Relaxed structures: LiAgCo2O4

Films of LiAgCo2O4 with (010) faces were cut to different thicknesses. Each has the bulk's composition, and bare surfaces. Indices refer to the conventional cell of the ordered crystal (C2/m). On the hexagonal axes of the simpler crystal in which Li and Ag aren't told apart, (010) is of the type {11-20}. The in-plane lattice was held at the bulk's, and all atoms relaxed.

The (010) surface of LiAgCo2O4 (C2/m), 4.3 Å film, relaxed in PBEsol (VASP):
24
Lattice="4.971 -0.0257 0 -1.9257 10.5392 0 0 0 15.8507" pbc="T T F"
Ag 2.485 -0.013 6.275
O 3.618 1.695 6.55
O 1.699 3.609 6.613
Li -0.963 5.27 6.638
O 1.346 6.905 6.613
O -0.572 8.819 6.55
Co 0.208 2.597 6.728
Co 2.838 7.917 6.728
Li 0 0 7.925
O 1.146 1.546 7.925
Co 2.699 2.611 7.925
O 4.212 3.752 7.925
Ag 1.523 5.257 7.925
O -1.167 6.761 7.925
Co 0.346 7.903 7.925
O 1.9 8.967 7.925
Co 0.208 2.597 9.122
Co 2.838 7.917 9.122
O 1.699 3.609 9.237
Li -0.963 5.27 9.212
O 1.346 6.905 9.237
O 3.618 1.695 9.3
O -0.572 8.819 9.3
Ag 2.485 -0.013 9.576

The (010) surface of LiAgCo2O4 (C2/m), 5.7 Å film, relaxed in PBEsol (VASP):
32
Lattice="4.971 -0.0257 0 -1.9257 10.5392 0 0 0 17.276" pbc="T T F"
Ag 2.485 -0.013 6.221
O 2.254 3.34 6.477
Ag 1.523 5.257 6.473
O 0.791 7.174 6.477
O 4.077 1.382 6.698
Co 0.704 2.399 6.667
Co 2.342 8.114 6.667
O -1.032 9.132 6.698
Li -0.963 5.27 7.149
Li 0 0 7.586
O -0.187 3.552 7.824
O 3.232 6.962 7.824
Co 3.211 2.53 7.918
Co -0.165 7.983 7.918
O 1.569 1.59 8.056
O 1.476 8.923 8.056
O 2.439 3.654 9.22
O 0.606 6.86 9.22
Co 0.797 2.714 9.358
Co 2.248 7.8 9.358
O 4.195 1.692 9.452
O -1.15 8.821 9.452
Li -0.963 5.27 9.69
Li 0 0 10.127
Co 3.305 2.845 10.609
O -0.069 3.862 10.578
O 3.115 6.651 10.578
Co -0.259 7.669 10.609
Ag 2.485 -0.013 10.803
O 1.754 1.904 10.799
O 1.291 8.609 10.799
Ag 1.523 5.257 11.055

The (010) surface of LiAgCo2O4 (C2/m), 7.1 Å film, relaxed in PBEsol (VASP):
40
Lattice="4.971 -0.0257 0 -1.9257 10.5392 0 0 0 18.7013" pbc="T T F"
Ag 2.485 -0.013 6.207
O 1.948 3.442 6.51
O 1.097 7.071 6.51
Co 0.415 2.523 6.644
Co 2.63 7.99 6.644
O 3.827 1.505 6.668
Li -0.963 5.27 6.743
O -0.782 9.008 6.668
Li 0 0 7.58
Ag 1.523 5.257 7.655
Co 2.873 2.615 7.89
O -0.536 3.706 7.862
O 3.582 6.807 7.862
Co 0.172 7.899 7.89
O 1.213 1.663 8.033
O 1.832 8.851 8.033
Ag 2.485 -0.013 9.351
O 3.714 1.747 9.351
Co 0.388 2.688 9.351
O 2.037 3.652 9.351
Li -0.963 5.27 9.351
O 1.008 6.861 9.351
Co 2.657 7.825 9.351
O -0.669 8.766 9.351
O 1.213 1.663 10.668
O 1.832 8.851 10.668
Co 2.873 2.615 10.811
O -0.536 3.706 10.839
O 3.582 6.807 10.839
Co 0.172 7.899 10.811
Ag 1.523 5.257 11.046
Li 0 0 11.122
O 3.827 1.505 12.033
Li -0.963 5.27 11.958
O -0.782 9.008 12.033
Co 0.415 2.523 12.058
Co 2.63 7.99 12.058
O 1.948 3.442 12.191
O 1.097 7.071 12.191
Ag 2.485 -0.013 12.494
